Relaxed structures: Rh4Co

One point defect at a time was put into Rh4Co: Co vacancy; Co-on-Rh antisite. The perfect cell has 30 atoms. Its lattice was held, and the atoms relaxed.

Rh4Co (I4/m), spin-polarized, relaxed in PBEsol:
{"group": "I4/m", "cell": {"a": 5.897, "c": 3.728}, "sites": [["Co", "2a", 0, 0, 0], ["Rh", "8h", 0.1026, 0.7025, 0.5]]}

A neutral Co vacancy in Rh4Co (I4/m), 30-atom cell, spin-polarized, relaxed in PBEsol:
{"group": "C2/m", "cell": {"a": 8.34, "b": 11.185, "c": 8.34, "beta": 90.0}, "sites": [["Co", "2d", 0, 0.5, 0.5], ["Co", "4g", 0, 0.3318, 0], ["Co", "4h", 0, 0.1665, 0.5], ["Rh", "4i", 0.0966, 0, 0.2963], ["Rh", "4i", 0.0978, 0.5, 0.8018], ["Rh", "4i", 0.199, 0, 0.5959], ["Rh", "4i", 0.2018, 0.5, 0.0986], ["Rh", "8j", 0.0972, 0.3331, 0.2999], ["Rh", "8j", 0.0979, 0.1665, 0.8013], ["Rh", "8j", 0.199, 0.1658, 0.0967], ["Rh", "8j", 0.1998, 0.3325, 0.5983]]}

A neutral Co vacancy in Rh4Co (I4/m), 30-atom cell, spin-polarized, relaxed in r2SCAN (doubtful):
{"group": "C2/m", "cell": {"a": 8.388, "b": 11.368, "c": 8.388, "beta": 90.0}, "sites": [["Co", "2d", 0, 0.5, 0.5], ["Co", "4g", 0, 0.332, 0], ["Co", "4h", 0, 0.1666, 0.5], ["Rh", "4i", 0.0955, 0.5, 0.8013], ["Rh", "4i", 0.097, 0, 0.2951], ["Rh", "4i", 0.1998, 0, 0.5952], ["Rh", "4i", 0.2042, 0.5, 0.0978], ["Rh", "8j", 0.0973, 0.1662, 0.8003], ["Rh", "8j", 0.0979, 0.3324, 0.2985], ["Rh", "8j", 0.1997, 0.3324, 0.5982], ["Rh", "8j", 0.2003, 0.1653, 0.096]]}

A neutral Co-on-Rh antisite in Rh4Co (I4/m), 30-atom cell, spin-polarized, relaxed in PBEsol:
30
Lattice="2.9486 -2.9486 5.5927 2.9486 -2.9486 -5.5927 5.8973 5.8973 0" pbc="T T T"
Rh 3.575 -1.201 -3.743
Co 5.888 -0.02 -3.747
Rh 8.239 1.194 -3.728
Co 2.952 -2.948 -1.867
Rh 5.294 -1.754 -1.861
Rh 7.649 -0.606 -1.866
Rh 10.042 0.606 -1.867
Rh 6.496 1.754 -1.862
Rh 1.762 -0.59 -1.849
Rh 4.122 0.611 -1.847
Rh 4.71 -3.553 0
Rh 7.11 -2.367 0
Rh 3.541 -1.191 0
Rh 9.457 -1.186 0
Co 0.038 0.013 0
Co 5.888 0.003 0
Co 2.342 1.205 0
Rh 8.24 1.196 0
Rh 4.67 2.339 0
Rh 7.09 3.551 0
Rh 1.762 -0.59 1.849
Rh 4.122 0.611 1.847
Co 2.952 -2.948 1.867
Rh 5.294 -1.754 1.861
Rh 7.649 -0.606 1.866
Rh 10.042 0.606 1.867
Rh 6.496 1.754 1.862
Rh 3.575 -1.201 3.743
Co 5.888 -0.02 3.747
Rh 8.239 1.194 3.728

A neutral Co-on-Rh antisite in Rh4Co (I4/m), 30-atom cell, spin-polarized, relaxed in r2SCAN (doubtful):
30
Lattice="2.9657 -2.9657 5.684 2.9657 -2.9657 -5.684 5.9314 5.9314 0" pbc="T T T"
Rh 3.6 -1.206 -3.801
Co 5.919 -0.027 -3.81
Rh 8.278 1.197 -3.792
Co 2.97 -2.968 -1.897
Rh 5.314 -1.767 -1.889
Rh 1.773 -0.597 -1.878
Rh 7.701 -0.618 -1.897
Rh 4.143 0.626 -1.879
Rh 10.095 0.616 -1.905
Rh 6.542 1.767 -1.893
Rh 4.74 -3.589 0
Rh 7.15 -2.377 0
Rh 3.565 -1.192 0
Rh 9.522 -1.179 0
Co 0.049 0.024 0
Co 5.919 0.001 0
Co 2.356 1.202 0
Rh 8.281 1.199 0
Rh 4.701 2.348 0
Rh 7.13 3.582 0
Co 2.97 -2.968 1.897
Rh 5.314 -1.767 1.889
Rh 1.773 -0.597 1.878
Rh 7.701 -0.618 1.897
Rh 4.143 0.626 1.879
Rh 10.095 0.616 1.905
Rh 6.542 1.767 1.893
Rh 3.6 -1.206 3.801
Co 5.919 -0.027 3.81
Rh 8.278 1.197 3.792
